Crystal record: MgHf2In (P4/mmm)

This crystal was derived from MgZr2In (P4/mmm) by replacing Zr by Hf.

How was it computed?
r2SCAN: meta-GGA DFT (our DFT code), gave the structure
HSE06: hybrid DFT (our DFT code), relaxed for itself
PBEsol: plane-wave DFT (our DFT code), relaxed for itself
PET-OMAD-S: machine-learned potential, relaxed for itself

Computing times, on virtual CPUs of a shared AMD EPYC server
Method | k-points | One run
r2SCAN (our DFT code) | 9×9×9 | 37 s on 1 CPU
r2SCAN (VASP) | 9×9×9 | not given
PBEsol (our DFT code) | 9×9×9 | 27 s on 1 CPU
MVS (VASP) | 9×9×9 | not given
r2SCAN+SOC (our DFT code) | 9×9×9 | 73 s on 1 CPU
HSE06 (our DFT code) | 9×9×9 | 38 s on 8 CPUs
HISS (our DFT code) | 9×9×9 | 46 s on 8 CPUs
PET-OMAD-S | n/a | under 1 s on 1 CPU
One run is the wall time to compute the 4-atom cell from scratch, at fixed geometry with those k-points, plus any analysis of its bands, orbitals and charges, which differs between methods.

HSE06 tends to make a metal's bands too wide and its moments too large, so a GGA is often nearer to measurement. The density of states is a broadened average over interpolated bands, and can be 20% or more from the value at the Fermi level itself. The k-mesh alone can make changes of about 3% in the density of states, so its trend here is hardly resolved.

Where are the atoms?
The crystal is tetragonal (P4/mmm). Its primitive cell in extended XYZ format, in Å:
4
Lattice="4.3575 0 0 0 4.3575 0 0 0 4.4707" pbc="T T T"
Mg 0 0 0
Hf 0 2.179 2.235
Hf 2.179 0 2.235
In 2.179 2.179 0

What does the calculation predict?
Property | r2SCAN | HSE06 | PBEsol | PET-OMAD-S
Formation energy (eV/atom) | −0.099 | −0.067 | −0.082 | −0.089
Volume per atom (Å³) | 21.22 | 21.42 | 20.67 | 20.70
Bulk modulus (GPa) | n/a | n/a | n/a | 84
Density of states within 0.4 eV of E_F (states/eV per atom) | 0.77 | 0.65 | 0.82 | n/a

It has no band gap in r2SCAN, and the states at the Fermi level are mainly Hf d. It has none in HSE06 or HISS either.

What is known of its stability?
At 0 K, PET-OMAD-S finds no imaginary vibration in a supercell of 32 atoms.